Orthorhombic TiTa2NbO8 from first principles

This crystal was derived from TiV2NbO8 (Immm; itself made from VO2 by substitution) by replacing V by Ta.

The geometry is from PBEsol (VASP, 520 eV cutoff) under symmetry constraints. Values from the machine-learned potential CHGNet 0.3.0 follow a separate relaxation.

Computing times, on virtual CPUs of a shared server
Method | k-points | One run
PBEsol (VASP) | 7×7×7 | 2.5 min on 4 CPUs
r2SCAN (VASP) | 7×7×7 | 4 min on 6 CPUs
CHGNet 0.3.0 | n/a | under 1 s on 1 CPU
One run is the wall time to compute the 12-atom cell from scratch, at fixed geometry with those k-points, plus any analysis of its bands, orbitals and charges, which differs between methods.

A machine-learned potential finds that this structure, once disturbed, distorts and gains at least 9 meV per atom. The density of states is a broadened average over interpolated bands, and can be 20% or more from the value at the Fermi level itself.

{"space_group": "Immm (No. 71)", "abc_angstrom": [5.883, 6.782, 6.858], "angles": [90, 90, 90], "sites": [["O", "8n", 0.2469, 0.2951, 0], ["O", "4i", 0, 0, 0.2052], ["O", "4j", 0.5, 0, 0.2064], ["Ti", "2d", 0, 0.5, 0], ["Ta", "4e", 0.2533, 0, 0], ["Nb", "2c", 0, 0, 0.5]]}

At 0 K, CHGNet 0.3.0 finds almost no stiffness against one strain.

Method | Formation energy (eV/atom) | Volume per atom (Å³) | Density of states within 0.4 eV of E_F (states/eV per atom)
PBEsol | −2.804 | 11.40 | 0.52
CHGNet 0.3.0 | n/a | 11.81 | n/a

It has no band gap in PBEsol, and the states at the Fermi level are mainly Ta d, Nb d and Ti d.